Relaxed structures: AgTlI2

Films of AgTlI2 were cut with (100) or (101) faces. Each has the bulk's composition, and bare surfaces. The in-plane lattice was held at the bulk's, and all atoms relaxed.

The (100) surface of AgTlI2 (I4/mcm), 8.2 Å film, relaxed in HSE06:
16
Lattice="8.4864 0 0 0 7.8182 0 0 0 20.0723" pbc="T T F"
I 6.711 0 6.412
I 1.775 3.909 6.412
Ag 0 1.955 7.425
Ag 0 5.864 7.425
Tl 4.243 1.955 8.296
Tl 4.243 5.864 8.296
I 1.452 0 9.199
I 7.034 3.909 9.199
I 5.695 0 10.874
I 2.791 3.909 10.874
Tl 0 1.955 11.776
Tl 0 5.864 11.776
Ag 4.243 1.955 12.648
Ag 4.243 5.864 12.648
I 2.468 0 13.661
I 6.018 3.909 13.661

The (100) surface of AgTlI2 (I4/mcm), 8.2 Å film, relaxed in PBEsol:
16
Lattice="8.2055 0 0 0 7.5718 0 0 0 20.0723" pbc="T T F"
I 6.527 0 6.491
I 1.679 3.786 6.491
Ag 0 1.893 7.654
Ag 0 5.679 7.654
Tl 4.103 1.893 8.24
Tl 4.103 5.679 8.24
I 1.434 0 9.316
I 6.771 3.786 9.316
I 5.537 0 10.757
I 2.669 3.786 10.757
Tl 0 1.893 11.832
Tl 0 5.679 11.832
Ag 4.103 1.893 12.418
Ag 4.103 5.679 12.418
I 2.424 0 13.581
I 5.782 3.786 13.581

The (100) surface of AgTlI2 (I4/mcm), 8.2 Å film, relaxed in r2SCAN:
16
Lattice="8.4188 0 0 0 7.7676 0 0 0 20.0723" pbc="T T F"
I 6.679 0 6.427
I 1.74 3.884 6.427
Ag 0 1.942 7.536
Ag 0 5.826 7.536
Tl 4.209 1.942 8.244
Tl 4.209 5.826 8.244
I 1.462 0 9.256
I 6.957 3.884 9.256
I 5.671 0 10.816
I 2.748 3.884 10.816
Tl 0 1.942 11.829
Tl 0 5.826 11.829
Ag 4.209 1.942 12.536
Ag 4.209 5.826 12.536
I 2.47 0 13.645
I 5.949 3.884 13.645

The (101) surface of AgTlI2 (I4/mcm), 11.1 Å film, relaxed in HSE06:
16
Lattice="7.1618 0.0026 0 -2.1362 6.8358 0 0 0 22.1154" pbc="T T F"
I 0.871 2.794 6.202
Tl -1.28 6.359 6.758
I 2.503 6.615 7.131
Ag 3.217 2.186 7.45
I 4.693 3.703 9.274
Tl 1.046 4.274 9.393
Ag 5.697 1 9.523
I 1.38 0.742 10
I 2.9 6.644 12.115
Ag -1.417 6.387 12.592
Tl 3.233 3.112 12.723
I -0.413 3.684 12.842
Ag 1.063 5.201 14.666
I 1.776 0.771 14.985
Tl 5.56 1.027 15.357
I 3.409 4.592 15.914

The (101) surface of AgTlI2 (I4/mcm), 11.1 Å film, relaxed in PBEsol:
16
Lattice="6.9281 0 0 -2.0689 6.612 0 0 0 22.1154" pbc="T T F"
I 0.843 2.588 6.489
Tl -1.138 5.928 6.944
I 2.436 6.253 7.113
Ag 3.031 1.842 7.955
Ag 5.591 0.997 9.318
I 4.583 3.643 9.361
Tl 1.108 4.137 9.506
I 1.344 0.648 10.147
I 2.794 6.494 11.969
Tl 3.03 3.005 12.61
I -0.445 3.5 12.755
Ag -1.454 6.145 12.798
Ag 1.107 5.3 14.16
I 1.702 0.889 15.002
Tl 5.276 1.214 15.171
I 3.295 4.555 15.626

The (101) surface of AgTlI2 (I4/mcm), 11.1 Å film, relaxed in r2SCAN:
16
Lattice="7.1079 0.0002 0 -2.1223 6.7836 0 0 0 22.1154" pbc="T T F"
I 0.839 2.689 6.321
Tl -1.232 6.168 6.823
I 2.479 6.493 7.075
Ag 3.096 2.005 7.74
I 4.677 3.704 9.305
Ag 5.687 1 9.388
Tl 1.094 4.26 9.436
I 1.377 0.702 10.076
I 2.868 6.626 12.039
Tl 3.151 3.068 12.679
Ag -1.442 6.328 12.727
I -0.431 3.624 12.811
Ag 1.15 5.322 14.375
I 1.766 0.834 15.04
Tl 5.478 1.16 15.292
I 3.406 4.639 15.794
